Orthorhombic Ti2ZrPd4Ge2Si2 from first principles

Ti2ZrPd4Ge2Si2 was built from Hf2ZrNi4Ge2Si2 (Immm) by replacing Ni by Pd, then replacing Hf by Ti.

Structure relaxed by PBEsol in a DFT program. Relaxed separately: the hybrid HSE06, the machine-learned potential PET-OMat-S and r2SCAN.

Computing times, on virtual CPUs of a shared AMD EPYC server
Method | k-points | One run
PBEsol | 8×8×8 | 1.9 min on 1 CPU
r2SCAN | 8×8×8 | 78 s on 1 CPU
HSE06 | 8×8×8 | 1.9 min on 16 CPUs
PET-OMat-S | n/a | under 1 s on 1 CPU
One run is the wall time to compute the 11-atom cell from scratch, at fixed geometry with those k-points, plus any analysis of its bands, orbitals and charges, which differs between methods.

HSE06 tends to make a metal's bands too wide and its moments too large, so a GGA is often nearer to measurement. The density of states is a broadened average over interpolated bands, and can be 20% or more from the value at the Fermi level itself.

The crystal is orthorhombic (Immm). Its primitive cell in fractional coordinates:
a, b, c = 3.839, 6.819, 7.554 Å; α, β, γ = 116.83°, 104.72°, 90°
Si 0.2794 0.7794 0.5588
Si 0.7206 0.2206 0.4412
Pd 0.8234 0.0246 0.6467
Pd 0.1766 0.9754 0.3533
Pd 0.8234 0.6222 0.6467
Pd 0.1766 0.3778 0.3533
Ge 0 0.3147 0
Ge 0 0.6853 0
Zr 0.5 0 0
Ti 0.6203 0.6203 0.2406
Ti 0.3797 0.3797 0.7594

Property | PBEsol | HSE06 | PET-OMat-S | r2SCAN
Formation energy (eV/atom) | −0.825 | −0.874 | −0.749 | −0.780
Volume per atom (Å³) | 15.38 | 15.52 | 15.91 | 15.65
Bulk modulus (GPa) | n/a | n/a | 154 | n/a
Density of states within 0.4 eV of E_F (states/eV per atom) | 0.57 | 0.32 | n/a | 0.51

It has no band gap in PBEsol, and the states at the Fermi level are mainly Ti d and Pd d. It has none in HSE06 either.

At 0 K, PET-OMat-S finds no imaginary vibration in a supercell of 44 atoms.